Relaxed structures: In2GaP3

The amount of Si in In2GaP3 was varied, by putting it in place of one P atom (next to 3 Ga and 1 In) in cells of 24 and 12 atoms. In each cell the atoms and the lattice relaxed.

Si substituting for P (next to 3 Ga and 1 In) in In2GaP3 (P3m1), 8.33% Si, relaxed in PBEsol (VASP):
{"group": "P3m1", "cell": {"a": 8.106, "c": 10.001}, "sites": [["Ga", "1c", "2/3", "1/3", 0.6677], ["Ga", "3d", 0.1664, 0.3328, 0.6671], ["In", "1a", 0, 0, 0.9917], ["In", "1b", "1/3", "2/3", 0.3323], ["In", "3d", 0.3335, 0.1668, 0.3402], ["In", "3d", 0.5011, 0.0023, 0.9913], ["P", "1b", "1/3", "2/3", 0.0804], ["P", "1c", "2/3", "1/3", 0.4327], ["P", "3d", 0.0011, 0.5006, 0.7364], ["P", "3d", 0.1683, 0.3366, 0.4305], ["P", "3d", 0.3334, 0.1667, 0.0874], ["Si", "1a", 0, 0, 0.7367]]}

Si substituting for P (next to 3 Ga and 1 In) in In2GaP3 (P3m1), 16.7% Si, relaxed in PBEsol (VASP):
12
Lattice="4.0527 0 0 -2.0264 3.5098 0 0 0 20.1756" pbc="T T T"
P 2.026 1.17 0.815
In 2.026 1.17 3.354
P 0 2.34 4.29
Ga 0 2.34 6.638
Si 0 0 7.471
In 0 0 10.054
P 2.026 1.17 11.031
In 2.026 1.17 13.548
P 0 2.34 14.471
Ga 0 2.34 16.821
P 0 0 17.528
In 0 0 20.077
